BiAsTa2O8 (P-1)

This crystal was modelled from BiTaO4 (P-1) by replacing 50% of the Bi by In in an ordered pattern, then replacing In by As.

How was it computed?
Our DFT code relaxed the cell in r2SCAN, with our DFT code's soft PAW datasets, plane waves to 500 eV, Gaussian smearing of 0.02 eV. That geometry also served for the hybrid HSE06 (VASP).

Computing times, on virtual CPUs of a shared AMD EPYC server
Method | k-points | One run
r2SCAN (our DFT code) | 4×3×3 | 86 s on 1 CPU
r2SCAN (our DFT code, second run) | 4×3×3 | 36 s on 1 CPU
HSE06 (VASP) | 2×2×2 | not given
DD-r2SCANH (our DFT code) | 2×2×2 | 65 s on 2 CPUs
One run is the wall time to compute the 24-atom cell from scratch, at fixed geometry with those k-points, plus any analysis of its bands, orbitals and charges, which differs between methods. One run of DD-r2SCANH (our DFT code) leaves out the run for its permittivity.

Spin-orbit coupling is left out of the properties listed below, though the crystal holds Bi. A static permittivity above about 25 can be sensitive to the pseudopotential for Ta. Programs then differ by 10 to 40%, and two that agree can share an error.

Where are the atoms?
data_BiAsTa2O8
_symmetry_space_group_name_H-M 'P-1'
_symmetry_Int_Tables_number 2
_cell_length_a 5.449
_cell_length_b 7.664
_cell_length_c 7.919
_cell_angle_alpha 101.29
_cell_angle_beta 91.39
_cell_angle_gamma 93.49
loop_
_atom_site_label
_atom_site_fract_x
_atom_site_fract_y
_atom_site_fract_z
O1 0.9793 0.164 0.1606
O2 0.0902 0.9083 0.309
O3 0.071 0.4387 0.7861
O4 0.2145 0.6684 0.5509
O5 0.3404 0.6942 0.0456
O6 0.4196 0.457 0.2581
O7 0.446 0.1755 0.6419
O8 0.4716 0.103 0.1796
Ta1 0.2613 0.6792 0.3218
Ta2 0.7244 0.353 0.1969
As1 0.2084 0.1353 0.3257
Bi1 0.2835 0.1348 0.8731

What is known of its stability?
At 0 K, r2SCAN finds no imaginary vibration at the zone centre.

What does the calculation predict?
Property | Method and value
Band gap (eV) | r2SCAN gives 3.23, HSE06 gives 4.01
Formation energy (eV/atom) | r2SCAN gives −2.364
Volume per atom (Å³) | r2SCAN gives 13.48
Mean static permittivity | r2SCAN gives 25.2

In r2SCAN the gap is indirect; the valence edge is mainly O p; the conduction edge is mainly Ta d.